Magnetic moments of LuMn4FeAl7 (Imm2)

The starting structure is that of ErFe5Al7 (Imm2), with the Fe on one of its sites replaced by Mn, and Er replaced by Lu.

VASP relaxed the atoms and the lattice in PBE, with PBE PAW potentials (Al, Mn_pv, Fe_pv, Lu_3), a 520 eV cutoff, Gaussian smearing of 0.1 eV and 4×4×4 k-points along the computed cell's own vectors. The spins are collinear and spin–orbit coupling is left out, so no moment has an orbital part. An atom's moment is the part within a sphere round it, so the atoms' moments needn't add up to the cell's. In a test, such moments on V to Ni lay typically 0.2 to 0.4 μB from measured ordered moments. In a test, a search of spin orders like the one below ended with antiparallel spins for three in four known antiferromagnets, and with parallel ones for seven in eight ferromagnets.

Computing times, on virtual CPUs of a shared Intel Xeon server
Method | k-points | Work | Runs | Total CPU time
PBE (VASP) | 4×4×4 | 1 cell of 26 atoms, relaxed | 11 | 31 h
A total includes any relaxation, mostly from another method's geometry, and further runs for band edges, spin states, other properties or references, whose cells and meshes can differ.

The PBE formation energy is against the pure elements, each relaxed by the same method, and has no fitted corrections. In a test on known compounds, such values lay typically 0.05 eV per atom from measured enthalpies, and over 0.18 in one case of ten. It doesn't show whether the crystal is stable against other compounds.

The crystal is orthorhombic (Imm2). Its 26-atom cell in fractional coordinates:
a, b, c = 6.639, 6.639, 9.72 Å; α, β, γ = 107°, 107.01°, 98.25°
Al 0.3378 0.3378 0
Al 0.66 0.66 0
Al 0.3535 0.8405 0.171
Al 0.6695 0.6825 0.329
Al 0.227 0.477 0.25
Al 0.7859 0.3462 0.1466
Al 0.1997 0.1394 0.3534
Al 0.3378 0.8378 0.5
Al 0.66 0.16 0.5
Al 0.3535 0.3405 0.671
Al 0.6695 0.1825 0.829
Al 0.227 0.977 0.75
Al 0.7859 0.8462 0.6466
Al 0.1997 0.6394 0.8534
Mn 0.0003 0.748 0.245
Mn 0.0003 0.5067 0.0037
Mn 0.503 0.4967 0.4963
Mn 0.503 0.2553 0.255
Mn 0.0003 0.248 0.745
Mn 0.0003 0.0067 0.5037
Mn 0.503 0.9967 0.9963
Mn 0.503 0.7553 0.755
Fe 0.7649 0.0149 0.25
Fe 0.7649 0.5149 0.75
Lu 0.995 0.995 0
Lu 0.995 0.495 0.5

Spin moments in μB, in the same order of atoms:
PBE: 0.00 0.00 −0.02 −0.02 0.00 −0.02 −0.02 0.00 0.00 0.02 0.02 0.00 0.02 0.02 1.79 −1.70 −1.70 1.79 −1.79 1.70 1.70 −1.79 1.84 −1.84 0.00 0.00

Net spin moment of the 26-atom cell: PBE gives 0.00 μB
Formation energy: PBE gives −0.318 eV/atom
Volume: PBE gives 14.59 Å³ per atom

In PBE the state given has antiparallel spins that cancel, and no gap or one of under 0.1 eV. Its spins started with sizes of 4 μB on Mn and 3 μB on Fe. The cell was doubled to hold this order. The crystal was first relaxed from a start with parallel spins, and two other patterns of signs were then tried at that geometry. The lower lay 28 meV per atom of Fe or Mn below the first state, so it was relaxed in its turn and is the one given. The first had parallel spins, with a net moment of 9.52 μB for this cell. An order that wasn't tried may lie lower. The relaxation kept the symmetry of the atoms and their starting spins. Any distortions of under 0.02 Å were then averaged out.